Relaxed structures: TiCr2

In TiCr2, one Ti atom in 8 was replaced by Na, Sn or Sb. All runs used one cell of 24 atoms, in which the atoms and the lattice relaxed.

TiCr2 (Fd-3m), relaxed in BLYP (VASP):
{"group": "Fd-3m", "origin": 2, "cell": {"a": 6.91}, "sites": [["Cr", "16d", 0, 0, 0.5], ["Ti", "8a", 0.125, 0.125, 0.125]]}

TiCr2 (Fd-3m), relaxed in mBEEF (VASP):
{"group": "Fd-3m", "origin": 2, "cell": {"a": 6.755}, "sites": [["Cr", "16d", 0, 0, 0.5], ["Ti", "8a", 0.125, 0.125, 0.125]]}

Na substituting for Ti in TiCr2 (Fd-3m), 1 in 8, relaxed in r2SCAN (our DFT code):
{"group": "P-43m", "cell": {"a": 6.849}, "sites": [["Cr", "4e", 0.1247, 0.1247, 0.1247], ["Cr", "12i", 0.1218, 0.3728, 0.3728], ["Na", "1b", 0.5, 0.5, 0.5], ["Ti", "3d", 0, 0, 0.5], ["Ti", "4e", 0.2474, 0.2474, 0.7526]]}

Na substituting for Ti in TiCr2 (Fd-3m), 1 in 8, relaxed in PBEsol (our DFT code):
{"group": "P-43m", "cell": {"a": 6.804}, "sites": [["Cr", "4e", 0.1245, 0.1245, 0.1245], ["Cr", "12i", 0.1217, 0.3729, 0.3729], ["Na", "1b", 0.5, 0.5, 0.5], ["Ti", "3d", 0, 0, 0.5], ["Ti", "4e", 0.2477, 0.2477, 0.7523]]}

Na substituting for Ti in TiCr2 (Fd-3m), 1 in 8, relaxed in BLYP (VASP):
{"group": "P-43m", "cell": {"a": 6.939}, "sites": [["Cr", "4e", 0.1245, 0.1245, 0.1245], ["Cr", "12i", 0.1212, 0.3726, 0.3726], ["Na", "1b", 0.5, 0.5, 0.5], ["Ti", "3d", 0, 0, 0.5], ["Ti", "4e", 0.2477, 0.2477, 0.7523]]}

Na substituting for Ti in TiCr2 (Fd-3m), 1 in 8, relaxed in mBEEF (VASP):
{"group": "P-43m", "cell": {"a": 6.784}, "sites": [["Cr", "4e", 0.1248, 0.1248, 0.1248], ["Cr", "12i", 0.1217, 0.3729, 0.3729], ["Na", "1b", 0.5, 0.5, 0.5], ["Ti", "3d", 0, 0, 0.5], ["Ti", "4e", 0.2468, 0.2468, 0.7532]]}

Na substituting for Ti in TiCr2 (Fd-3m), 1 in 8, relaxed in r2SCAN+SOC (our DFT code):
{"group": "P-43m", "cell": {"a": 6.849}, "sites": [["Cr", "4e", 0.1247, 0.1247, 0.1247], ["Cr", "12i", 0.1219, 0.3728, 0.3728], ["Na", "1b", 0.5, 0.5, 0.5], ["Ti", "3d", 0, 0, 0.5], ["Ti", "4e", 0.2473, 0.2473, 0.7527]]}

Na substituting for Ti in TiCr2 (Fd-3m), 1 in 8, relaxed in HSE06 (our DFT code):
{"group": "P-43m", "cell": {"a": 6.804}, "sites": [["Cr", "4e", 0.1252, 0.1252, 0.1252], ["Cr", "12i", 0.1218, 0.3727, 0.3727], ["Na", "1b", 0.5, 0.5, 0.5], ["Ti", "3d", 0, 0, 0.5], ["Ti", "4e", 0.2472, 0.2472, 0.7528]]}

Sn substituting for Ti in TiCr2 (Fd-3m), 1 in 8, relaxed in r2SCAN (our DFT code):
{"group": "P-43m", "cell": {"a": 6.84}, "sites": [["Cr", "4e", 0.1256, 0.1256, 0.1256], ["Cr", "12i", 0.1228, 0.3743, 0.3743], ["Sn", "1b", 0.5, 0.5, 0.5], ["Ti", "3d", 0, 0, 0.5], ["Ti", "4e", 0.2479, 0.2479, 0.7521]]}

Sn substituting for Ti in TiCr2 (Fd-3m), 1 in 8, relaxed in PBEsol (our DFT code):
{"group": "P-43m", "cell": {"a": 6.796}, "sites": [["Cr", "4e", 0.1255, 0.1255, 0.1255], ["Cr", "12i", 0.1227, 0.3743, 0.3743], ["Sn", "1b", 0.5, 0.5, 0.5], ["Ti", "3d", 0, 0, 0.5], ["Ti", "4e", 0.2477, 0.2477, 0.7523]]}

Sn substituting for Ti in TiCr2 (Fd-3m), 1 in 8, relaxed in BLYP (VASP):
{"group": "P-43m", "cell": {"a": 6.935}, "sites": [["Cr", "4e", 0.1255, 0.1255, 0.1255], ["Cr", "12i", 0.1216, 0.374, 0.374], ["Sn", "1b", 0.5, 0.5, 0.5], ["Ti", "3d", 0, 0, 0.5], ["Ti", "4e", 0.2471, 0.2471, 0.7529]]}

Sn substituting for Ti in TiCr2 (Fd-3m), 1 in 8, relaxed in mBEEF (VASP):
{"group": "P-43m", "cell": {"a": 6.774}, "sites": [["Cr", "4e", 0.1259, 0.1259, 0.1259], ["Cr", "12i", 0.1226, 0.3746, 0.3746], ["Sn", "1b", 0.5, 0.5, 0.5], ["Ti", "3d", 0, 0, 0.5], ["Ti", "4e", 0.2471, 0.2471, 0.7529]]}

Sn substituting for Ti in TiCr2 (Fd-3m), 1 in 8, relaxed in r2SCAN+SOC (our DFT code):
{"group": "P-43m", "cell": {"a": 6.84}, "sites": [["Cr", "4e", 0.1256, 0.1256, 0.1256], ["Cr", "12i", 0.1228, 0.3743, 0.3743], ["Sn", "1b", 0.5, 0.5, 0.5], ["Ti", "3d", 0, 0, 0.5], ["Ti", "4e", 0.2479, 0.2479, 0.7521]]}

Sn substituting for Ti in TiCr2 (Fd-3m), 1 in 8, relaxed in HSE06 (our DFT code):
{"group": "P-43m", "cell": {"a": 6.797}, "sites": [["Cr", "4e", 0.126, 0.126, 0.126], ["Cr", "12i", 0.1223, 0.3743, 0.3743], ["Sn", "1b", 0.5, 0.5, 0.5], ["Ti", "3d", 0, 0, 0.5], ["Ti", "4e", 0.2478, 0.2478, 0.7522]]}

Sb substituting for Ti in TiCr2 (Fd-3m), 1 in 8, relaxed in r2SCAN (our DFT code):
{"group": "P-43m", "cell": {"a": 6.836}, "sites": [["Cr", "4e", 0.1254, 0.1254, 0.1254], ["Cr", "12i", 0.123, 0.3745, 0.3745], ["Sb", "1b", 0.5, 0.5, 0.5], ["Ti", "3d", 0, 0, 0.5], ["Ti", "4e", 0.2481, 0.2481, 0.7519]]}

Sb substituting for Ti in TiCr2 (Fd-3m), 1 in 8, relaxed in PBEsol (our DFT code):
{"group": "P-43m", "cell": {"a": 6.793}, "sites": [["Cr", "4e", 0.1253, 0.1253, 0.1253], ["Cr", "12i", 0.123, 0.3744, 0.3744], ["Sb", "1b", 0.5, 0.5, 0.5], ["Ti", "3d", 0, 0, 0.5], ["Ti", "4e", 0.248, 0.248, 0.752]]}

Sb substituting for Ti in TiCr2 (Fd-3m), 1 in 8, relaxed in BLYP (VASP):
{"group": "P-43m", "cell": {"a": 6.933}, "sites": [["Cr", "4e", 0.1254, 0.1254, 0.1254], ["Cr", "12i", 0.1216, 0.374, 0.374], ["Sb", "1b", 0.5, 0.5, 0.5], ["Ti", "3d", 0, 0, 0.5], ["Ti", "4e", 0.2472, 0.2472, 0.7528]]}

Sb substituting for Ti in TiCr2 (Fd-3m), 1 in 8, relaxed in mBEEF (VASP):
{"group": "P-43m", "cell": {"a": 6.771}, "sites": [["Cr", "4e", 0.1257, 0.1257, 0.1257], ["Cr", "12i", 0.1229, 0.3748, 0.3748], ["Sb", "1b", 0.5, 0.5, 0.5], ["Ti", "3d", 0, 0, 0.5], ["Ti", "4e", 0.2474, 0.2474, 0.7526]]}

Sb substituting for Ti in TiCr2 (Fd-3m), 1 in 8, relaxed in r2SCAN+SOC (our DFT code):
{"group": "P-43m", "cell": {"a": 6.836}, "sites": [["Cr", "4e", 0.1254, 0.1254, 0.1254], ["Cr", "12i", 0.123, 0.3745, 0.3745], ["Sb", "1b", 0.5, 0.5, 0.5], ["Ti", "3d", 0, 0, 0.5], ["Ti", "4e", 0.2481, 0.2481, 0.7519]]}

Sb substituting for Ti in TiCr2 (Fd-3m), 1 in 8, relaxed in HSE06 (our DFT code):
{"group": "P-43m", "cell": {"a": 6.793}, "sites": [["Cr", "4e", 0.1258, 0.1258, 0.1258], ["Cr", "12i", 0.1227, 0.3745, 0.3745], ["Sb", "1b", 0.5, 0.5, 0.5], ["Ti", "3d", 0, 0, 0.5], ["Ti", "4e", 0.2479, 0.2479, 0.7521]]}
